Monoclinic Cs2FeAs2O7 from first principles

The starting structure is that of Cs2CuP2O7 (Cc), with Cu replaced by Fe, and P replaced by As.

Method
VASP relaxed the atoms and the lattice in PBE+U, with PBE PAW potentials (O, Fe_pv, As, Cs_sv), a 520 eV cutoff, Gaussian smearing of 0.05 eV, U = 5.3 eV on Fe d and 4×4×2 k-points along the computed cell's own vectors. r2SCAN was run once at that geometry, with no U, from the same starting spins. The spins are collinear and spin–orbit coupling is left out, so no moment has an orbital part. An atom's moment is the part within a sphere round it, so the atoms' moments needn't add up to the cell's. In a test, such moments on V to Ni lay typically 0.2 to 0.4 μB from measured ordered moments. In a test, a search of spin orders like the one below ended with antiparallel spins for three in four known antiferromagnets, and with parallel ones for seven in eight ferromagnets.

Computing times, on virtual CPUs of a shared server
Method | k-points | Work | Runs | Total CPU time
PBE+U (VASP) | 4×4×2 | 1 cell of 24 atoms, relaxed | 5 | 5.2 h
r2SCAN (VASP) | 4×4×2 | 1 cell of 24 atoms, fixed geometry | 1 | 1.7 h
A total includes any relaxation, mostly from another method's geometry, and further runs for band edges, spin states, other properties or references, whose cells and meshes can differ.

The PBE+U formation energy is against the pure elements, each relaxed by the same method but with no U on Fe. It includes the fitted corrections of Wang et al. (2021) that the Materials Project uses: −0.687 eV for each O and −2.256 eV for each Fe. In a test on known compounds, such values lay typically 0.05 eV per atom from measured enthalpies, and over 0.18 in one case of ten. It doesn't show whether the crystal is stable against other compounds.

Structure
The crystal is monoclinic (Cc). Its 24-atom cell in fractional coordinates:
a, b, c = 7.942, 7.942, 10.624 Å; α, β, γ = 101.05°, 101.05°, 120.52°
O 0.6944 0.8534 0.4218
O 0.8534 0.6944 0.9218
O 0.0256 0.8069 0.4242
O 0.8069 0.0256 0.9242
O 0.4337 0.777 0.9839
O 0.777 0.4337 0.4839
O 0.0211 0.0249 0.1703
O 0.0249 0.0211 0.6703
O 0.1965 0.1059 0.9645
O 0.1059 0.1965 0.4645
O 0.5378 0.1312 0.8918
O 0.1312 0.5378 0.3918
O 0.7456 0.1945 0.1578
O 0.1945 0.7456 0.6578
Fe 0.9925 0.2328 0.2904
Fe 0.2328 0.9925 0.7904
As 0.612 0.02 0.9936
As 0.02 0.612 0.4936
As 0.975 0.9519 0.9976
As 0.9519 0.975 0.4976
Cs 0.6208 0.5322 0.1276
Cs 0.5322 0.6208 0.6276
Cs 0.4093 0.9782 0.3115
Cs 0.9782 0.4093 0.8115

Spin moments in μB, in the same order of atoms:
PBE+U: 0.00 0.00 0.00 0.00 0.00 0.00 0.02 −0.02 −0.02 0.02 −0.02 0.02 0.02 −0.02 3.73 −3.73 0.00 0.00 0.00 0.00 0.00 0.00 0.00 0.00
r2SCAN: −0.01 0.01 0.00 0.00 0.01 −0.01 0.04 −0.04 −0.04 0.04 −0.05 0.05 0.05 −0.05 3.63 −3.63 0.00 0.00 0.00 0.00 0.00 0.00 0.00 0.00

Results
Net spin moment of the 24-atom cell: PBE+U gives 0.00 μB, r2SCAN gives 0.00 μB
Formation energy: PBE+U gives −1.915 eV/atom
Volume: PBE+U gives 22.19 Å³ per atom

In PBE+U the state given has antiparallel spins that cancel, and a gap at the computed k-points. Its spins started with sizes of 5 μB on Fe. The crystal was first relaxed from a start with parallel spins, and one other pattern of signs was then tried at that geometry. That lay 2 meV per atom of Fe below the first state, so it was relaxed in its turn and is the one given. The first had parallel spins, with a net moment of 8.00 μB for this cell. So small a difference leaves the true order open. The relaxation kept the symmetry of the atoms and their starting spins. Any distortions of under 0.02 Å were then averaged out.